Relaxed structures: TaNbO5

The amount of Cl in TaNbO5 was varied, by putting it in place of one O atom (site 2 of 5) in cells of 28, 14 and 7 atoms. In each cell the atoms and the lattice relaxed.

Cl substituting for O (site 2 of 5) in TaNbO5 (Pm), 5% Cl, relaxed in PBEsol (Quantum ESPRESSO):
28
Lattice="0 -7.7913 0 1.7534 -3.8956 6.4341 -7.6629 3.8956 0.3092" pbc="T T T"
O -0.91 -3.962 0.892
O -0.91 0.066 0.892
O -4.768 -4.008 0.986
O -4.768 0.112 0.986
O -2.733 -5.843 1.422
Ta -2.874 -3.907 1.432
O -2.76 -1.948 1.391
Ta -2.874 0.011 1.432
O -6.581 1.948 1.524
Ta -6.707 -4.005 1.579
Ta -6.707 0.11 1.579
Cl -5.766 -1.948 2.446
O 0.643 -7.988 3.175
O 0.643 -3.699 3.175
O -3.046 -3.905 3.33
O -3.046 0.009 3.33
O 0.774 -5.843 5.019
Nb 0.709 -7.815 5.056
Nb 0.709 -3.872 5.056
O 0.718 -9.739 5.194
Nb -3.095 -7.792 5.226
Nb -3.095 -3.895 5.226
O -3.172 -1.948 5.228
O -3.116 -5.843 5.281
O -1.164 -7.784 5.696
O -1.164 -3.903 5.696
O -5.006 -7.72 5.924
O -5.006 -3.967 5.924

Cl substituting for O (site 2 of 5) in TaNbO5 (Pm), 10% Cl, relaxed in PBEsol (Quantum ESPRESSO):
14
Lattice="-3.8128 3.9596 0.1522 -3.8128 -3.9596 0.1522 1.7493 0 6.4242" pbc="T T T"
O -0.919 0.308 0.884
O -4.732 -0.308 1.036
O -3 1.98 1.232
Ta -2.902 0.134 1.406
Ta -6.714 -0.134 1.559
Cl -1.953 -1.98 2.096
O -3.108 0.227 3.306
O -3.108 3.733 3.306
Nb 0.72 -0.006 5.036
O -3.17 -1.98 5.061
Nb -3.093 0.006 5.189
O -3.026 1.98 5.375
O -1.16 -0.095 5.731
O -4.973 0.095 5.883
